Trigonal AsNiF6 from first principles

This crystal was modelled from BiNiF6 (R-3) by replacing Bi by As.

r2SCAN: meta-GGA DFT (VASP), gave the structure
PBEsol: plane-wave DFT (GPAW), relaxed for itself
PBEsol+SOC: plane-wave DFT (VASP), at the r2SCAN geometry

Computing times, on virtual CPUs of a shared Intel Xeon server
Method | k-points | One run
r2SCAN (VASP) | 9×9×9 | not given
PBEsol (GPAW) | 9×9×9 | 2.3 min on 8 CPUs
PBEsol+SOC (VASP) | 9×9×9 | not given
TASK (VASP) | 9×9×9 | not given
HSE06 (VASP) | 5×5×5 | not given
PBEsol+DMFT (w2dynamics) | 8×8×8 | not given
One run is the wall time to compute the 8-atom cell from scratch, at fixed geometry with those k-points, plus any analysis of its bands, orbitals and charges, which differs between methods. DMFT's k-points and times are for primitive cells, which can have fewer atoms, and one run covers its bands and all the iterations of its loop.

A machine-learned potential finds that this structure, once disturbed, distorts and gains at least 25 meV per atom. r2SCAN tends to overstate a metal's moments. r2SCAN often misses the gap of magnetic compounds like this one. The density of states is a broadened average over interpolated bands, and can be 20% or more from the value at the Fermi level itself. The spins were started parallel, and another order may lie lower.

The crystal is trigonal (R-3). Its primitive cell in extended XYZ format, in Å:
8
Lattice="2.5236 1.457 4.4959 -2.5236 1.457 4.4959 0 -2.914 4.4959" pbc="T T T"
F -0.605 -1.502 5.588
F 0.605 1.502 7.899
F -0.998 1.275 5.588
F 0.998 -1.275 7.899
F 1.603 0.226 5.588
F -1.603 -0.226 7.899
Ni 0 0 6.744
As 0 0 0

Formation energy (eV/atom): r2SCAN gives −2.112, PBEsol gives −1.815
Spin moment per atom (μB): r2SCAN gives 0.13, PBEsol gives 0.15, PBEsol+SOC gives 0.15
Volume per atom (Å³): r2SCAN gives 12.40, PBEsol gives 13.09
Density of states at E_F (states/eV per atom): r2SCAN gives 0.16, PBEsol gives 0.32, PBEsol+SOC gives 0.29

It has no band gap in r2SCAN, and the states at the Fermi level are mainly F p and As s. Dynamical mean-field theory (PBEsol+DMFT in w2dynamics; U = 8.9 eV and J = 0.93 eV on Ni d; a static U of 2 eV on As p and 12 eV on F p) describes the paramagnet at 600 K. Such results depend on U and J, and some true Mott insulators stay metals. The paramagnet is a bad metal with frozen moments, and no quasiparticles at the Fermi level. It has unscreened d moments of up to 1.9 μB.

At 0 K, the machine-learned potential SevenNet-0 finds it unstable, with imaginary vibration in a supercell of 64 atoms (down to 261i cm⁻¹).